Relaxed structures: IrPTe

Films of IrPTe with (001) faces were cut to different thicknesses. Each has the bulk's composition, and bare surfaces. Indices refer to the conventional cell of the ordered crystal (P213). The in-plane lattice was held at the bulk's, and all atoms relaxed.

IrPTe (P213), relaxed in HSE06:
{"group": "P2_13", "cell": {"a": 6.027}, "sites": [["Ir", "4a", 0.2305, 0.7305, 0.7695], ["P", "4a", 0.1315, 0.3685, 0.6315], ["Te", "4a", 0.1298, 0.8702, 0.3702]]}

The (001) surface of IrPTe (P213), 6.0 Å film, relaxed in HSE06:
12
Lattice="6.0266 0 0 0 6.0266 0 0 0 17.4794" pbc="T T F"
Te 2.244 2.276 6.448
P 5.355 3.732 6.709
Ir 1.328 4.617 7.333
Ir 4.615 1.689 7.475
Te 3.779 5.277 7.818
P 0.758 0.816 7.923
P 3.772 2.197 9.556
Te 0.766 3.763 9.661
Ir 1.602 1.324 10.004
Ir 4.342 4.423 10.147
P 2.342 5.308 10.77
Te 5.257 0.738 11.032

The (001) surface of IrPTe (P213), 6.0 Å film, relaxed in PBEsol:
12
Lattice="6.0231 0 0 0 6.0231 0 0 0 17.4794" pbc="T T F"
Te 2.258 2.308 6.434
P 5.367 3.721 6.724
Ir 1.322 4.63 7.335
Ir 4.616 1.71 7.488
Te 3.766 5.3 7.804
P 0.74 0.814 7.902
P 3.752 2.198 9.578
Te 0.754 3.735 9.675
Ir 1.605 1.301 9.991
Ir 4.333 4.404 10.144
P 2.355 5.313 10.756
Te 5.27 0.703 11.045

The (001) surface of IrPTe (P213), 6.0 Å film, relaxed in r2SCAN:
12
Lattice="6.0636 0 0 0 6.0636 0 0 0 17.4794" pbc="T T F"
Te 2.265 2.297 6.418
P 5.397 3.744 6.705
Ir 1.328 4.643 7.333
Ir 4.646 1.709 7.477
Te 3.798 5.315 7.792
P 0.756 0.814 7.909
P 3.788 2.218 9.57
Te 0.766 3.781 9.688
Ir 1.614 1.323 10.003
Ir 4.36 4.452 10.146
P 2.365 5.352 10.774
Te 5.297 0.735 11.061

The (001) surface of IrPTe (P213), 9.0 Å film, relaxed in HSE06:
18
Lattice="6.0266 0 0 0 6.0266 0 0 0 20.491" pbc="T T F"
Te 2.308 2.26 6.435
P 5.401 3.711 6.697
Ir 1.38 4.612 7.287
Ir 4.661 1.686 7.504
P 0.837 0.812 7.946
Te 3.82 5.259 7.859
P 3.777 2.23 9.534
Te 0.775 3.788 9.553
Ir 1.647 1.4 10.148
Ir 4.379 4.413 10.343
Te 5.252 0.774 10.938
P 2.249 5.244 10.957
P 5.189 3.825 12.545
Te 2.206 2.246 12.632
Ir 1.366 4.699 12.987
Ir 4.647 1.599 13.204
P 0.625 0.698 13.794
Te 3.718 5.273 14.055

The (001) surface of IrPTe (P213), 9.0 Å film, relaxed in PBEsol:
18
Lattice="6.0231 0 0 0 6.0231 0 0 0 20.491" pbc="T T F"
Te 2.343 2.283 6.418
P 5.428 3.684 6.717
Ir 1.391 4.62 7.278
Ir 4.685 1.689 7.523
P 0.846 0.804 7.931
Te 3.822 5.263 7.851
P 3.764 2.24 9.534
Te 0.768 3.774 9.552
Ir 1.661 1.385 10.134
Ir 4.363 4.396 10.357
Te 5.255 0.762 10.939
P 2.259 5.252 10.957
Te 2.201 2.252 12.639
P 5.177 3.816 12.56
Ir 1.338 4.7 12.968
Ir 4.632 1.608 13.213
P 0.595 0.672 13.774
Te 3.68 5.295 14.073

The (001) surface of IrPTe (P213), 9.0 Å film, relaxed in r2SCAN:
18
Lattice="6.0636 0 0 0 6.0636 0 0 0 20.491" pbc="T T F"
Te 2.321 2.281 6.395
P 5.433 3.722 6.687
Ir 1.372 4.639 7.274
Ir 4.685 1.703 7.493
Te 3.83 5.294 7.828
P 0.831 0.812 7.922
P 3.796 2.249 9.528
Te 0.781 3.809 9.556
Ir 1.664 1.404 10.138
Ir 4.4 4.436 10.353
Te 5.283 0.778 10.935
P 2.268 5.281 10.963
P 5.233 3.844 12.569
Te 2.233 2.262 12.663
Ir 1.378 4.735 12.998
Ir 4.691 1.607 13.217
P 0.631 0.69 13.804
Te 3.743 5.313 14.096

The (001) surface of IrPTe (P213), 12.0 Å film, relaxed in HSE06:
24
Lattice="6.0266 0 0 0 6.0266 0 0 0 23.5025" pbc="T T F"
Te 2.279 2.251 6.429
P 5.369 3.72 6.689
Ir 1.352 4.605 7.285
Ir 4.63 1.682 7.484
P 0.805 0.804 7.935
Te 3.797 5.255 7.877
P 3.764 2.214 9.523
Te 0.754 3.79 9.552
Ir 1.615 1.392 10.126
Ir 4.372 4.404 10.35
Te 5.223 0.778 10.96
P 2.2 5.24 10.958
Te 2.209 2.235 12.542
P 5.214 3.8 12.544
Ir 1.358 4.636 13.153
Ir 4.628 1.622 13.376
P 0.751 0.799 13.979
Te 3.767 5.25 13.951
P 3.818 2.209 15.567
Te 0.784 3.785 15.626
Ir 1.617 1.332 16.019
Ir 4.366 4.435 16.217
P 2.355 5.32 16.814
Te 5.293 0.762 17.073

The (001) surface of IrPTe (P213), 12.0 Å film, relaxed in PBEsol:
24
Lattice="6.0231 0 0 0 6.0231 0 0 0 23.5025" pbc="T T F"
Te 2.3 2.278 6.412
P 5.381 3.705 6.706
Ir 1.35 4.618 7.278
Ir 4.641 1.693 7.494
P 0.798 0.803 7.924
Te 3.786 5.268 7.876
P 3.748 2.225 9.522
Te 0.74 3.777 9.548
Ir 1.621 1.378 10.113
Ir 4.351 4.393 10.364
Te 5.223 0.771 10.97
P 2.199 5.243 10.966
Te 2.212 2.24 12.533
P 5.211 3.792 12.536
Ir 1.34 4.642 13.139
Ir 4.632 1.633 13.39
P 0.736 0.787 13.981
Te 3.752 5.257 13.954
P 3.81 2.208 15.578
Te 0.774 3.767 15.626
Ir 1.629 1.318 16.008
Ir 4.361 4.417 16.225
P 2.37 5.33 16.796
Te 5.312 0.734 17.09

The (001) surface of IrPTe (P213), 12.0 Å film, relaxed in r2SCAN:
24
Lattice="6.0636 0 0 0 6.0636 0 0 0 23.5025" pbc="T T F"
Te 2.297 2.272 6.381
P 5.404 3.733 6.665
Ir 1.348 4.633 7.263
Ir 4.658 1.7 7.462
Te 3.812 5.291 7.839
P 0.802 0.806 7.905
P 3.789 2.23 9.508
Te 0.762 3.811 9.543
Ir 1.634 1.395 10.108
Ir 4.397 4.427 10.346
Te 5.26 0.781 10.958
P 2.221 5.274 10.956
Te 2.228 2.25 12.544
P 5.252 3.821 12.547
Ir 1.365 4.668 13.156
Ir 4.665 1.637 13.394
P 0.757 0.802 13.994
Te 3.794 5.284 13.96
P 3.833 2.226 15.598
Te 0.78 3.805 15.664
Ir 1.626 1.332 16.04
Ir 4.379 4.463 16.24
P 2.372 5.363 16.838
Te 5.328 0.76 17.121

The (001) surface of IrPTe (P213), 15.1 Å film, relaxed in HSE06:
30
Lattice="6.0266 0 0 0 6.0266 0 0 0 26.514" pbc="T T F"
Te 2.304 2.253 6.431
P 5.395 3.721 6.688
Ir 1.377 4.608 7.284
Ir 4.656 1.684 7.486
P 0.829 0.807 7.937
Te 3.822 5.257 7.874
P 3.79 2.216 9.525
Te 0.778 3.793 9.55
Ir 1.639 1.395 10.129
Ir 4.396 4.407 10.343
Te 5.245 0.779 10.971
P 2.231 5.245 10.953
Te 2.234 2.233 12.542
P 5.229 3.81 12.54
Ir 1.388 4.641 13.131
Ir 4.639 1.628 13.383
P 0.798 0.797 13.974
Te 3.793 5.247 13.972
Te 0.781 3.792 15.543
P 3.796 2.232 15.561
Ir 1.63 1.393 16.171
Ir 4.387 4.409 16.385
Te 5.249 0.779 16.964
P 2.237 5.229 16.989
Te 2.204 2.244 18.64
P 5.197 3.82 18.577
Ir 1.371 4.697 19.028
Ir 4.649 1.595 19.23
P 0.632 0.707 19.826
Te 3.722 5.267 20.083

The (001) surface of IrPTe (P213), 15.1 Å film, relaxed in PBEsol:
30
Lattice="6.0231 0 0 0 6.0231 0 0 0 26.514" pbc="T T F"
Te 2.331 2.276 6.416
P 5.413 3.7 6.704
Ir 1.381 4.617 7.278
Ir 4.672 1.69 7.498
P 0.829 0.801 7.928
Te 3.817 5.265 7.872
P 3.781 2.224 9.523
Te 0.77 3.777 9.548
Ir 1.652 1.38 10.117
Ir 4.382 4.392 10.355
Te 5.253 0.768 10.982
P 2.238 5.247 10.96
Te 2.242 2.238 12.531
P 5.231 3.802 12.534
Ir 1.376 4.648 13.117
Ir 4.647 1.636 13.397
P 0.792 0.79 13.98
Te 3.781 5.25 13.983
Te 0.77 3.779 15.532
P 3.785 2.235 15.554
Ir 1.641 1.38 16.159
Ir 4.372 4.391 16.397
Te 5.253 0.765 16.966
P 2.242 5.235 16.991
Te 2.206 2.254 18.642
P 5.194 3.812 18.586
Ir 1.351 4.702 19.016
Ir 4.642 1.605 19.236
P 0.61 0.688 19.81
Te 3.692 5.287 20.098

The (001) surface of IrPTe (P213), 15.1 Å film, relaxed in r2SCAN:
30
Lattice="6.0636 0 0 0 6.0636 0 0 0 26.514" pbc="T T F"
Te 2.316 2.273 6.373
P 5.425 3.733 6.656
Ir 1.368 4.635 7.252
Ir 4.678 1.701 7.453
Te 3.831 5.293 7.825
P 0.821 0.808 7.897
P 3.81 2.233 9.498
Te 0.781 3.814 9.532
Ir 1.654 1.399 10.101
Ir 4.417 4.43 10.329
P 2.247 5.28 10.941
Te 5.278 0.782 10.958
Te 2.249 2.248 12.533
P 5.262 3.833 12.534
Ir 1.393 4.674 13.126
Ir 4.671 1.643 13.388
P 0.802 0.802 13.98
Te 3.814 5.28 13.981
P 3.817 2.248 15.573
Te 0.786 3.814 15.556
Ir 1.647 1.399 16.185
Ir 4.41 4.431 16.413
Te 5.282 0.782 16.982
P 2.254 5.265 17.016
P 5.242 3.84 18.617
Te 2.233 2.261 18.689
Ir 1.385 4.733 19.061
Ir 4.696 1.603 19.262
P 0.638 0.701 19.858
Te 3.748 5.305 20.141
